Bi4Sn (I4/mmm)

This crystal was modelled from Bi4Sb (I4/mmm; itself made from Bi by substitution) by replacing Sb by Sn.

Method
Structure relaxed by PBE in the program VASP. Relaxed separately: the machine-learned potential PET-OMAD-S.

Computing times, on virtual CPUs of a shared server
Method | k-points | One run
PBE (VASP) | 9×9×9 | 2.4 min on 1 CPU
r2SCAN (VASP) | 9×9×9 | 3.4 min on 1 CPU
PET-OMAD-S | n/a | under 1 s on 1 CPU
One run is the wall time to compute the 5-atom cell from scratch, at fixed geometry with those k-points, plus any analysis of its bands, orbitals and charges, which differs between methods.

A machine-learned potential finds that this structure, once disturbed, distorts and gains at least 63 meV per atom. The density of states is a broadened average over interpolated bands, and can be 20% or more from the value at the Fermi level itself. A review of the runs doubts the density of states, as the k-mesh, or the interpolation on it, may be too coarse.

Structure
The crystal is tetragonal (I4/mmm). Its primitive cell in JSON:
{"lattice_angstrom": [[0.0, -4.2273, 0.0], [-4.2273, 0.0, 0.0], [2.1137, -2.1137, -8.7844]], "species": ["Sn", "Bi", "Bi", "Bi", "Bi"], "fractional": [[0.0, 0.0, 0.0], [0.7957, 0.2043, 0.4085], [0.4059, 0.5941, 0.1882], [0.5941, 0.4059, 0.8118], [0.2043, 0.7957, 0.5915]]}

Properties
Property | Method and value
Formation energy (eV/atom) | PBE gives 0.123, PET-OMAD-S gives 0.048
Volume per atom (Å³) | PBE gives 31.40, PET-OMAD-S gives 29.33
Bulk modulus (GPa) | PET-OMAD-S gives 57
Density of states at E_F (states/eV per atom) | PBE gives 0.62
Highest phonon at Γ (cm⁻¹) | PET-OMAD-S gives 78

It has no band gap in PBE, and the states at the Fermi level are mainly Bi p.

Stability
At 0 K, local-orbital PBE+D3 in the program CP2K finds no imaginary vibration at the zone centre, though PET-OMAD-S finds it unstable, with imaginary vibration in a supercell of 80 atoms (down to 35i cm⁻¹). In PBE it is unstable against its elements.